Computed properties of RuPt3GeSi3 (R3)

RuPt3GeSi3 was built from RuCo3GeSi3 (R3; itself made from CoSi by substitution) by replacing Co by Pt.

VASP relaxed the cell in PBEsol, with PBE PAW potentials (Si, Ge_d, Ru_pv, Pt), a 500 eV cutoff, Gaussian smearing of 0.1 eV. A copy was also relaxed with the machine-learned potential MACE-MPA-0.

Computing times, on virtual CPUs of a shared Intel Xeon server
Method | k-points | One run
PBEsol (VASP) | 8×8×8 | 2.6 min on 1 CPU
r2SCAN (VASP) | 8×8×8 | 4.6 min on 2 CPUs
MACE-MPA-0 | n/a | under 1 s on 1 CPU
One run is the wall time to compute the 8-atom cell from scratch, at fixed geometry with those k-points, plus any analysis of its bands, orbitals and charges, which differs between methods.

The density of states is a broadened average over interpolated bands, and can be 20% or more from the value at the Fermi level itself.

The crystal is trigonal (R3). Its primitive cell in extended XYZ format, in Å:
8
Lattice="-3.4167 1.9726 2.8055 0 -3.9452 2.8055 3.4167 1.9726 2.8055" pbc="T T T"
Si 1.651 0.337 3.25
Si -0.533 -1.599 3.25
Si -1.118 1.261 3.25
Pt -1.654 -0.41 5.114
Pt 0.472 1.637 5.114
Pt 1.182 -1.227 5.114
Ge 0 0 7.132
Ru 0 0 1.443

At 0 K, MACE-MPA-0 finds no imaginary vibration in a supercell of 64 atoms.

Formation energy (eV/atom): PBEsol gives −0.476, MACE-MPA-0 gives −0.420
Volume per atom (Å³): PBEsol gives 14.18, MACE-MPA-0 gives 14.38
Bulk modulus (GPa): MACE-MPA-0 gives 170
Density of states at E_F (states/eV per atom): PBEsol gives 0.39

It has no band gap in PBEsol.